Relaxed structures: PtSn4

A uniaxial stress strained PtSn4 along [100]. Positive strain is tensile. The atoms and the rest of the lattice relaxed, so that the only stress is the imposed one.

PtSn4 (Ccce), relaxed in LAK (VASP) (doubtful: the k-mesh, or the interpolation on it, may be too coarse):
{"group": "Ccce", "origin": 2, "cell": {"a": 6.618, "b": 11.682, "c": 6.612}, "sites": [["Pt", "4a", 0, 0.25, 0.25], ["Sn", "16i", 0.167, 0.1286, 0.5874]]}

PtSn4 (Ccce), relaxed in HSE06 (our DFT code):
{"group": "Ccce", "origin": 2, "cell": {"a": 6.456, "b": 11.358, "c": 6.442}, "sites": [["Pt", "4a", 0, 0.25, 0.25], ["Sn", "16i", 0.1651, 0.1245, 0.5852]]}

PtSn4 (Ccce), relaxed in HSE12 (our DFT code):
{"group": "Ccce", "origin": 2, "cell": {"a": 6.448, "b": 11.312, "c": 6.419}, "sites": [["Pt", "4a", 0, 0.25, 0.25], ["Sn", "16i", 0.1652, 0.1243, 0.586]]}

PtSn4 (Ccce), -0.5% uniaxial strain along [100], relaxed in r2SCAN (our DFT code) (doubtful: the k-mesh, or the interpolation on it, may be too coarse):
{"group": "Ccce", "origin": 2, "cell": {"a": 6.429, "b": 11.477, "c": 6.466}, "sites": [["Pt", "4a", 0, 0.25, 0.25], ["Sn", "16i", 0.1666, 0.1241, 0.5848]]}

PtSn4 (Ccce), -0.5% uniaxial strain along [100], relaxed in PBEsol (our DFT code) (doubtful: the k-mesh, or the interpolation on it, may be too coarse):
{"group": "Ccce", "origin": 2, "cell": {"a": 6.395, "b": 11.376, "c": 6.43}, "sites": [["Pt", "4a", 0, 0.25, 0.25], ["Sn", "16i", 0.1649, 0.1238, 0.5834]]}

PtSn4 (Ccce), -0.5% uniaxial strain along [100], relaxed in HSE06 (our DFT code):
{"group": "Ccce", "origin": 2, "cell": {"a": 6.424, "b": 11.376, "c": 6.449}, "sites": [["Pt", "4a", 0, 0.25, 0.25], ["Sn", "16i", 0.1652, 0.1243, 0.5848]]}

PtSn4 (Ccce), -0.5% uniaxial strain along [100], relaxed in HSE12 (our DFT code):
{"group": "Ccce", "origin": 2, "cell": {"a": 6.414, "b": 11.329, "c": 6.426}, "sites": [["Pt", "4a", 0, 0.25, 0.25], ["Sn", "16i", 0.1652, 0.1242, 0.5856]]}

PtSn4 (Ccce), +0.5% uniaxial strain along [100], relaxed in r2SCAN (our DFT code) (doubtful: the k-mesh, or the interpolation on it, may be too coarse):
{"group": "Ccce", "origin": 2, "cell": {"a": 6.493, "b": 11.443, "c": 6.451}, "sites": [["Pt", "4a", 0, 0.25, 0.25], ["Sn", "16i", 0.1667, 0.1245, 0.5856]]}

PtSn4 (Ccce), +0.5% uniaxial strain along [100], relaxed in PBEsol (our DFT code) (doubtful: the k-mesh, or the interpolation on it, may be too coarse):
{"group": "Ccce", "origin": 2, "cell": {"a": 6.459, "b": 11.347, "c": 6.412}, "sites": [["Pt", "4a", 0, 0.25, 0.25], ["Sn", "16i", 0.1651, 0.1242, 0.5843]]}

PtSn4 (Ccce), +0.5% uniaxial strain along [100], relaxed in HSE06 (our DFT code):
{"group": "Ccce", "origin": 2, "cell": {"a": 6.488, "b": 11.34, "c": 6.435}, "sites": [["Pt", "4a", 0, 0.25, 0.25], ["Sn", "16i", 0.1651, 0.1247, 0.5857]]}

PtSn4 (Ccce), +0.5% uniaxial strain along [100], relaxed in HSE12 (our DFT code):
{"group": "Ccce", "origin": 2, "cell": {"a": 6.479, "b": 11.3, "c": 6.413}, "sites": [["Pt", "4a", 0, 0.25, 0.25], ["Sn", "16i", 0.1652, 0.1245, 0.5862]]}

PtSn4 (Ccce), +1% uniaxial strain along [100], relaxed in r2SCAN (our DFT code) (doubtful: the k-mesh, or the interpolation on it, may be too coarse):
{"group": "Ccce", "origin": 2, "cell": {"a": 6.526, "b": 11.427, "c": 6.444}, "sites": [["Pt", "4a", 0, 0.25, 0.25], ["Sn", "16i", 0.1667, 0.1247, 0.5861]]}

PtSn4 (Ccce), +1% uniaxial strain along [100], relaxed in PBEsol (our DFT code) (doubtful: the k-mesh, or the interpolation on it, may be too coarse):
{"group": "Ccce", "origin": 2, "cell": {"a": 6.491, "b": 11.335, "c": 6.402}, "sites": [["Pt", "4a", 0, 0.25, 0.25], ["Sn", "16i", 0.1652, 0.1243, 0.5847]]}

PtSn4 (Ccce), +1% uniaxial strain along [100], relaxed in LAK (VASP) (doubtful: the k-mesh, or the interpolation on it, may be too coarse):
{"group": "Ccce", "origin": 2, "cell": {"a": 6.687, "b": 11.668, "c": 6.605}, "sites": [["Pt", "4a", 0, 0.25, 0.25], ["Sn", "16i", 0.1669, 0.1292, 0.588]]}

PtSn4 (Ccce), +1% uniaxial strain along [100], relaxed in HSE06 (our DFT code):
{"group": "Ccce", "origin": 2, "cell": {"a": 6.521, "b": 11.326, "c": 6.429}, "sites": [["Pt", "4a", 0, 0.25, 0.25], ["Sn", "16i", 0.1651, 0.1248, 0.586]]}

PtSn4 (Ccce), +1% uniaxial strain along [100], relaxed in HSE12 (our DFT code):
{"group": "Ccce", "origin": 2, "cell": {"a": 6.511, "b": 11.288, "c": 6.408}, "sites": [["Pt", "4a", 0, 0.25, 0.25], ["Sn", "16i", 0.1652, 0.1246, 0.5865]]}

PtSn4 (Ccce), +1% uniaxial strain along [100], other dimensions held, relaxed in r2SCAN (our DFT code) (doubtful: the k-mesh, or the interpolation on it, may be too coarse):
{"group": "Ccce", "origin": 2, "cell": {"a": 6.526, "b": 11.459, "c": 6.458}, "sites": [["Pt", "4a", 0, 0.25, 0.25], ["Sn", "16i", 0.1669, 0.1249, 0.5859]]}

PtSn4 (Ccce), +1% uniaxial strain along [100], other dimensions held, relaxed in PBEsol (our DFT code) (doubtful: the k-mesh, or the interpolation on it, may be too coarse):
{"group": "Ccce", "origin": 2, "cell": {"a": 6.491, "b": 11.361, "c": 6.421}, "sites": [["Pt", "4a", 0, 0.25, 0.25], ["Sn", "16i", 0.1653, 0.1245, 0.5845]]}

PtSn4 (Ccce), +1% uniaxial strain along [100], other dimensions held, relaxed in HSE06 (our DFT code):
{"group": "Ccce", "origin": 2, "cell": {"a": 6.521, "b": 11.356, "c": 6.442}, "sites": [["Pt", "4a", 0, 0.25, 0.25], ["Sn", "16i", 0.1653, 0.125, 0.5859]]}

PtSn4 (Ccce), +1% uniaxial strain along [100], other dimensions held, relaxed in HSE12 (our DFT code):
{"group": "Ccce", "origin": 2, "cell": {"a": 6.511, "b": 11.309, "c": 6.421}, "sites": [["Pt", "4a", 0, 0.25, 0.25], ["Sn", "16i", 0.1653, 0.1248, 0.5864]]}
